Relaxed structures: WMoC

In WMoC, every Mo atom was replaced by Ti or V. Each began in the structure of WMoC, and the atoms and the lattice relaxed within its symmetry.

WMoC (Pna21), relaxed in r2SCAN (VASP):
{"group": "Pna2_1", "cell": {"a": 5.215, "b": 6.081, "c": 4.72}, "sites": [["C", "4a", 0.2495, 0.1286, 0.9992], ["Mo", "4a", 0.0794, 0.3732, 0.2552], ["W", "4a", 0.0808, 0.8735, 0.2457]]}

WVC (Pna21), relaxed in PBE (GPAW):
{"group": "Pna2_1", "cell": {"a": 5.136, "b": 5.945, "c": 4.642}, "sites": [["C", "4a", 0.2434, 0.6256, 0.5038], ["V", "4a", 0.0785, 0.3673, 0.2565], ["W", "4a", 0.0771, 0.8684, 0.2396]]}

WTiC (Pna21), held on the lattice of WMoC, relaxed in r2SCAN (VASP):
{"group": "Pna2_1", "cell": {"a": 5.214, "b": 6.08, "c": 4.721}, "sites": [["C", "4a", 0.2475, 0.1269, 0.9992], ["Ti", "4a", 0.0757, 0.3688, 0.2577], ["W", "4a", 0.0819, 0.8689, 0.2431]]}

WTiC (Pna21), held on the lattice of WMoC, relaxed in PBE (GPAW):
{"group": "Pna2_1", "cell": {"a": 5.22, "b": 6.08, "c": 4.744}, "sites": [["C", "4a", 0.2477, 0.1257, 0.9992], ["Ti", "4a", 0.0761, 0.3692, 0.2561], ["W", "4a", 0.0823, 0.8693, 0.2446]]}
